Relaxed structures: ZnF2

The amount of Cu in ZnF2 was varied, by putting it in place of one Zn atom in cells of 24 and 12 atoms. In each cell the atoms and the lattice relaxed.

Cu substituting for Zn in ZnF2 (Pbcn), 12.5% Cu, spin-polarized, relaxed in r2SCAN:
24
Lattice="-4.6748 -0.0171 -5.1777 4.6361 -0.0618 -5.1428 4.6822 -5.6727 -0.0265" pbc="T T T"
Zn 2.333 -3.793 -9.044
Zn -0.05 -0.989 -9.036
F 5.685 -5.119 -8.16
F 1.223 -2.257 -8.169
F 3.388 -3.541 -7.325
F -1.166 -0.744 -7.299
Zn 4.642 -4.802 -6.468
Zn 2.292 -1.972 -6.458
F 1.238 -3.507 -5.594
F 5.928 -3.448 -5.629
F -3.604 -0.626 -5.572
F 1.059 -0.65 -5.598
F 3.599 -5.055 -4.771
F -1.23 -2.219 -4.751
F 3.398 -2.242 -4.765
F 8.214 -5.094 -4.741
Zn 2.329 -3.79 -3.89
Zn 0.005 -0.941 -3.873
F 5.756 -5.061 -3.036
F 1.25 -2.24 -3.045
F 3.434 -3.547 -2.216
F -1.08 -0.659 -2.179
Zn 4.682 -4.788 -1.312
Cu 2.33 -1.974 -1.305

Cu substituting for Zn in ZnF2 (Pbcn), 12.5% Cu, spin-polarized, relaxed in PBEsol:
24
Lattice="-4.6471 -0.0207 -5.1106 4.6979 -0.0884 -5.1567 4.7135 -5.7426 -0.0831" pbc="T T T"
Zn 2.406 -3.867 -9.034
Zn 0.018 -1.009 -8.982
F 5.795 -5.185 -8.169
F 1.309 -2.31 -8.157
F 3.474 -3.598 -7.342
F -1.077 -0.772 -7.267
Zn 4.726 -4.89 -6.5
Zn 2.354 -2.018 -6.452
F 5.999 -3.532 -5.663
F 1.295 -3.547 -5.561
F 1.109 -0.698 -5.565
F -3.611 -0.605 -5.469
F 8.276 -5.151 -4.795
F 3.675 -5.136 -4.815
F 3.443 -2.285 -4.766
F -1.236 -2.207 -4.793
Zn 2.406 -3.867 -3.904
Zn 0.046 -0.952 -3.855
F 5.823 -5.148 -3.072
F 1.335 -2.232 -2.976
F 3.514 -3.661 -2.278
F -1.06 -0.707 -2.186
Zn 4.724 -4.873 -1.347
Cu 2.363 -2.009 -1.33

Cu substituting for Zn in ZnF2 (Pbcn), 25% Cu, spin-polarized, relaxed in r2SCAN:
12
Lattice="-4.6372 0 -0.1045 -0.1152 0 -5.2439 0 -5.5637 0" pbc="T T T"
F -1.156 -4.945 -4.827
F -1.287 -2.192 -4.78
Zn -2.405 -3.646 -3.985
Zn -0.086 -0.908 -3.933
F -3.523 -2.192 -3.19
F -3.654 -4.945 -3.143
F -1.317 -3.374 -2.19
F -1.171 -0.618 -2.173
Cu -2.347 -1.918 -1.363
Zn -0.029 -4.653 -1.311
F -3.523 -0.618 -0.553
F -3.378 -3.374 -0.537

Cu substituting for Zn in ZnF2 (Pbcn), 25% Cu, spin-polarized, relaxed in PBEsol:
12
Lattice="-4.641 0 -0.1188 -0.1308 0 -5.269 0 -5.5652 0" pbc="T T T"
F -1.167 -4.943 -4.851
F -1.298 -2.19 -4.804
Zn -2.419 -3.637 -4.011
Zn -0.098 -0.91 -3.952
F -3.67 -4.943 -3.171
F -3.539 -2.19 -3.218
F -1.326 -3.377 -2.202
F -1.18 -0.62 -2.183
Cu -2.353 -1.926 -1.377
Zn -0.033 -4.659 -1.317
F -3.381 -3.377 -0.551
F -3.527 -0.62 -0.57
